Relaxed structures: Ti2RuNi2Si5

The Ni and Ru atoms of Ti2RuNi2Si5 were arranged in different patterns on the sites that they share. All patterns used one cell of 20 atoms with 6 of these sites, and the atoms and the lattice relaxed.

Ti2RuNi2Si5 (P4/mmm), relaxed in r2SCAN+rVV10:
{"group": "P4/mmm", "cell": {"a": 2.837, "c": 15.681}, "sites": [["Ni", "2g", 0, 0, 0.1806], ["Ru", "1a", 0, 0, 0], ["Si", "1d", 0.5, 0.5, 0.5], ["Si", "2h", 0.5, 0.5, 0.0947], ["Si", "2h", 0.5, 0.5, 0.266], ["Ti", "2g", 0, 0, 0.3823]]}

Ti2RuNi2Si5 (I4mm), I4mm order with 69% unlike pairs, relaxed in PBEsol:
{"group": "I4mm", "cell": {"a": 3.847, "c": 33.978}, "sites": [["Ni", "2a", 0, 0, 0.0967], ["Ni", "2a", 0, 0, 0.4033], ["Ni", "2a", 0, 0, 0.507], ["Ni", "2a", 0, 0, 0.9072], ["Ru", "2a", 0, 0, 0.5928], ["Ru", "2a", 0, 0, 0.9907], ["Si", "4b", 0, 0.5, 0.0467], ["Si", "4b", 0, 0.5, 0.1403], ["Si", "4b", 0, 0.5, 0.2509], ["Si", "4b", 0, 0.5, 0.3621], ["Si", "4b", 0, 0.5, 0.4497], ["Ti", "2a", 0, 0, 0.195], ["Ti", "2a", 0, 0, 0.3076], ["Ti", "2a", 0, 0, 0.6946], ["Ti", "2a", 0, 0, 0.8056]]}

Ti2RuNi2Si5 (I4mm), I4mm order with 69% unlike pairs, relaxed in r2SCAN+rVV10:
{"group": "I4mm", "cell": {"a": 3.825, "c": 34.467}, "sites": [["Ni", "2a", 0, 0, 0.1013], ["Ni", "2a", 0, 0, 0.4031], ["Ni", "2a", 0, 0, 0.5061], ["Ni", "2a", 0, 0, 0.9071], ["Ru", "2a", 0, 0, 0.5877], ["Ru", "2a", 0, 0, 0.9896], ["Si", "4b", 0, 0.5, 0.0457], ["Si", "4b", 0, 0.5, 0.1406], ["Si", "4b", 0, 0.5, 0.2516], ["Si", "4b", 0, 0.5, 0.3625], ["Si", "4b", 0, 0.5, 0.4491], ["Ti", "2a", 0, 0, 0.1947], ["Ti", "2a", 0, 0, 0.3086], ["Ti", "2a", 0, 0, 0.6972], ["Ti", "2a", 0, 0, 0.8056]]}

Ti2RuNi2Si5 (I4mm), I4mm order with 56% unlike pairs, relaxed in r2SCAN:
{"group": "I4mm", "cell": {"a": 3.867, "c": 33.935}, "sites": [["Ni", "2a", 0, 0, 0.0965], ["Ni", "2a", 0, 0, 0.404], ["Ni", "2a", 0, 0, 0.9069], ["Ni", "2a", 0, 0, 0.9889], ["Ru", "2a", 0, 0, 0.5072], ["Ru", "2a", 0, 0, 0.5922], ["Si", "4b", 0, 0.5, 0.047], ["Si", "4b", 0, 0.5, 0.1395], ["Si", "4b", 0, 0.5, 0.2509], ["Si", "4b", 0, 0.5, 0.3628], ["Si", "4b", 0, 0.5, 0.4506], ["Ti", "2a", 0, 0, 0.1943], ["Ti", "2a", 0, 0, 0.3075], ["Ti", "2a", 0, 0, 0.6944], ["Ti", "2a", 0, 0, 0.8064]]}

Ti2RuNi2Si5 (I4mm), I4mm order with 56% unlike pairs, relaxed in PBEsol:
{"group": "I4mm", "cell": {"a": 3.877, "c": 33.499}, "sites": [["Ni", "2a", 0, 0, 0.0961], ["Ni", "2a", 0, 0, 0.4044], ["Ni", "2a", 0, 0, 0.907], ["Ni", "2a", 0, 0, 0.9913], ["Ru", "2a", 0, 0, 0.5055], ["Ru", "2a", 0, 0, 0.5914], ["Si", "4b", 0, 0.5, 0.0464], ["Si", "4b", 0, 0.5, 0.1395], ["Si", "4b", 0, 0.5, 0.2509], ["Si", "4b", 0, 0.5, 0.3626], ["Si", "4b", 0, 0.5, 0.4512], ["Ti", "2a", 0, 0, 0.1945], ["Ti", "2a", 0, 0, 0.3074], ["Ti", "2a", 0, 0, 0.6944], ["Ti", "2a", 0, 0, 0.8067]]}

Ti2RuNi2Si5 (I4mm), I4mm order with 56% unlike pairs, relaxed in r2SCAN+rVV10:
{"group": "I4mm", "cell": {"a": 3.861, "c": 33.823}, "sites": [["Ni", "2a", 0, 0, 0.0963], ["Ni", "2a", 0, 0, 0.4042], ["Ni", "2a", 0, 0, 0.9071], ["Ni", "2a", 0, 0, 0.9895], ["Ru", "2a", 0, 0, 0.5067], ["Ru", "2a", 0, 0, 0.5919], ["Si", "4b", 0, 0.5, 0.0468], ["Si", "4b", 0, 0.5, 0.1394], ["Si", "4b", 0, 0.5, 0.2509], ["Si", "4b", 0, 0.5, 0.3629], ["Si", "4b", 0, 0.5, 0.4507], ["Ti", "2a", 0, 0, 0.1943], ["Ti", "2a", 0, 0, 0.3076], ["Ti", "2a", 0, 0, 0.6944], ["Ti", "2a", 0, 0, 0.8065]]}

Ti2RuNi2Si5 (P4mm), relaxed in r2SCAN:
{"group": "P4mm", "cell": {"a": 2.835, "c": 15.78}, "sites": [["Ni", "1b", 0.5, 0.5, 0.8232], ["Ni", "1b", 0.5, 0.5, 0.9937], ["Ru", "1b", 0.5, 0.5, 0.1746], ["Si", "1a", 0, 0, 0.082], ["Si", "1a", 0, 0, 0.2704], ["Si", "1a", 0, 0, 0.5033], ["Si", "1a", 0, 0, 0.7369], ["Si", "1a", 0, 0, 0.911], ["Ti", "1b", 0.5, 0.5, 0.3829], ["Ti", "1b", 0.5, 0.5, 0.6218]]}

Ti2RuNi2Si5 (P4mm), relaxed in PBEsol:
{"group": "P4mm", "cell": {"a": 2.829, "c": 15.753}, "sites": [["Ni", "1b", 0.5, 0.5, 0.8213], ["Ni", "1b", 0.5, 0.5, 0.9949], ["Ru", "1b", 0.5, 0.5, 0.1762], ["Si", "1a", 0, 0, 0.0836], ["Si", "1a", 0, 0, 0.2722], ["Si", "1a", 0, 0, 0.5029], ["Si", "1a", 0, 0, 0.7342], ["Si", "1a", 0, 0, 0.9106], ["Ti", "1b", 0.5, 0.5, 0.3839], ["Ti", "1b", 0.5, 0.5, 0.6201]]}

Ti2RuNi2Si5 (P4mm), relaxed in r2SCAN+rVV10:
{"group": "P4mm", "cell": {"a": 2.829, "c": 15.755}, "sites": [["Ni", "1a", 0, 0, 0.8233], ["Ni", "1a", 0, 0, 0.9938], ["Ru", "1a", 0, 0, 0.1747], ["Si", "1b", 0.5, 0.5, 0.0819], ["Si", "1b", 0.5, 0.5, 0.2706], ["Si", "1b", 0.5, 0.5, 0.5033], ["Si", "1b", 0.5, 0.5, 0.7367], ["Si", "1b", 0.5, 0.5, 0.911], ["Ti", "1a", 0, 0, 0.383], ["Ti", "1a", 0, 0, 0.6217]]}
